Crystal record: SnHf2SiO8 (Imm2)

SnHf2SiO8 was derived from GeSi3O8 (Immm; itself made from SiO2 by substitution) by replacing Ge by Sn, then replacing 66.7% of the Si by Hf in an ordered pattern.

We optimised the atoms and lattice with plane-wave PBE, keeping the symmetry. For comparison we relaxed it with the machine-learned potential SevenNet-l3i5 and r2SCAN.

Computing times, on virtual CPUs of a shared Intel Xeon (Granite Rapids) server
Method | k-points | One run
PBE | 6×6×6 | 2.4 min on 1 CPU
r2SCAN | 6×6×6 | 48 s on 1 CPU
SevenNet-l3i5 | n/a | 1 s on 1 CPU
One run is the wall time to compute the 12-atom cell from scratch, at fixed geometry with those k-points, plus any analysis of its bands, orbitals and charges, which differs between methods.

{"space_group": "Imm2 (No. 44)", "abc_angstrom": [6.622, 6.728, 6.23], "angles": [90, 90, 90], "sites": [["O", "4c", 0.3192, 0, 0.9691], ["O", "4d", 0, 0.2091, 0.2492], ["O", "4c", 0.3165, 0, 0.5341], ["O", "4d", 0, 0.1996, 0.7503], ["Si", "2b", 0, 0.5, 0.2464], ["Hf", "2b", 0.5, 0, 0.2517], ["Hf", "2a", 0, 0, 0.4994], ["Sn", "2a", 0, 0, 0.997]]}

Property | PBE | SevenNet-l3i5 | r2SCAN
Band gap (eV) | 2.38 | n/a | 3.26
Formation energy (eV/atom) | −2.649 | −2.719 | −2.939
Volume per atom (Å³) | 11.56 | 11.48 | 11.22
Bulk modulus (GPa) | 198 | 202 | n/a
Harmonic-mean electron mass (m_e) | 0.370 | n/a | 0.435
Harmonic-mean hole mass (m_e) | 1.74 | n/a | 1.73

In PBE the gap is direct; the valence edge is mainly O p.

At 0 K, PBE finds no imaginary vibration at the zone centre. Its PBE energy of mixing from SnSi3O8 and SnHf3O8 in the Immm structure is +68 meV/atom.